Relaxed structures: BaPt2As2

In BaPt2As2, every Ba atom was replaced by Sr or La. Each began in the structure of BaPt2As2, and the atoms and the lattice relaxed within its symmetry.

BaPt2As2 (I4/mmm), relaxed in LDA (VASP):
{"group": "I4/mmm", "cell": {"a": 4.604, "c": 9.694}, "sites": [["As", "4d", 0, 0.5, 0.25], ["Ba", "2a", 0, 0, 0], ["Pt", "4e", 0, 0, 0.3566]]}

BaPt2As2 (I4/mmm), relaxed in AM05 (SIESTA):
{"group": "I4/mmm", "cell": {"a": 4.664, "c": 9.726}, "sites": [["As", "4d", 0, 0.5, 0.25], ["Ba", "2a", 0, 0, 0], ["Pt", "4e", 0, 0, 0.3562]]}

SrPt2As2 (I4/mmm), relaxed in PBEsol (our DFT code):
{"group": "I4/mmm", "cell": {"a": 4.59, "c": 9.537}, "sites": [["As", "4d", 0, 0.5, 0.25], ["Pt", "4e", 0, 0, 0.3584], ["Sr", "2a", 0, 0, 0]]}

SrPt2As2 (I4/mmm), relaxed in LDA (VASP):
{"group": "I4/mmm", "cell": {"a": 4.567, "c": 9.47}, "sites": [["As", "4d", 0, 0.5, 0.25], ["Pt", "4e", 0, 0, 0.3589], ["Sr", "2a", 0, 0, 0]]}

LaPt2As2 (I4/mmm), relaxed in PBEsol (our DFT code) (doubtful: two programs disagree under PBEsol):
{"group": "I4/mmm", "cell": {"a": 4.532, "c": 9.604}, "sites": [["As", "4d", 0, 0.5, 0.25], ["La", "2a", 0, 0, 0], ["Pt", "4e", 0, 0, 0.361]]}

LaPt2As2 (I4/mmm), relaxed in LDA (VASP):
{"group": "I4/mmm", "cell": {"a": 4.512, "c": 9.554}, "sites": [["As", "4d", 0, 0.5, 0.25], ["La", "2a", 0, 0, 0], ["Pt", "4e", 0, 0, 0.3613]]}

LaPt2As2 (I4/mmm), relaxed in AM05 (SIESTA):
{"group": "I4/mmm", "cell": {"a": 4.555, "c": 9.599}, "sites": [["As", "4d", 0, 0.5, 0.25], ["La", "2a", 0, 0, 0], ["Pt", "4e", 0, 0, 0.362]]}
